Crystal record: TaNiPt (C2/m)

TaNiPt was derived from TaPt2 (Cmcm) by making a 2 + 2 superlattice of Pt and Ni (001) planes.

r2SCAN: meta-GGA DFT (VASP), gave the structure
PBEsol: plane-wave DFT (VASP), relaxed for itself
SevenNet-l3i5: machine-learned potential, relaxed for itself
vdW-DF3-opt2: plane-wave DFT (Quantum ESPRESSO), at the r2SCAN geometry

Computing times, on virtual CPUs of a shared Intel Xeon server
Method | k-points | One run
r2SCAN (VASP) | 8×8×4 | not given
PBEsol (VASP) | 8×8×4 | not given
vdW-DF3-opt2 (Quantum ESPRESSO) | 8×8×4 | 6.1 min on 16 CPUs
SevenNet-l3i5 | n/a | under 1 s on 1 CPU
PBEsol+DMFT (w2dynamics) | 8×8×4 | not given
One run is the wall time to compute the 12-atom cell from scratch, at fixed geometry with those k-points, plus any analysis of its bands, orbitals and charges, which differs between methods. DMFT's k-points and times are for primitive cells, which can have fewer atoms, and one run covers its bands and all the iterations of its loop.

The properties listed below are for a state with no moment on Ni. vdW-DF3-opt2 is a nonlocal van der Waals functional of the third generation, whose exchange and kernel were fitted together to molecular dimers. The density of states is a broadened average over interpolated bands, and can be 20% or more from the value at the Fermi level itself.

Formation energy (eV/atom): r2SCAN gives −0.525, PBEsol gives −0.512, SevenNet-l3i5 gives −0.517
Volume per atom (Å³): r2SCAN gives 14.76, PBEsol gives 14.51, SevenNet-l3i5 gives 14.87
Bulk modulus (GPa): SevenNet-l3i5 gives 217
Density of states within 0.4 eV of E_F (states/eV per atom): r2SCAN gives 0.41, PBEsol gives 0.50, vdW-DF3-opt2 gives 0.48

It has no band gap in r2SCAN, and the states at the Fermi level are mainly Ni d and Ta d. The force field EAM has no result, as it relaxes the crystal to another structure. Dynamical mean-field theory (PBEsol+DMFT in w2dynamics; U = 8.5 eV and J = 0.93 eV on Ni d) describes the paramagnet at 600 K. Such results depend on U and J. The paramagnet is a Fermi liquid. It has a mass enhancement of 1.1 and no large unscreened d moment.

At 0 K, SevenNet-l3i5 finds no imaginary vibration in a supercell of 48 atoms.

The crystal is monoclinic, C2/m (No. 12), with a = 4.695 Å, b = 8.242 Å, c = 9.155 Å, β = 90.3°. Its sites are Ta 4i (0.257, 0, 0.615), 4i (0.272, 0, 0.132); Ni 8j (0.223, 0.161, 0.384); Pt 8j (0.282, 0.334, 0.137).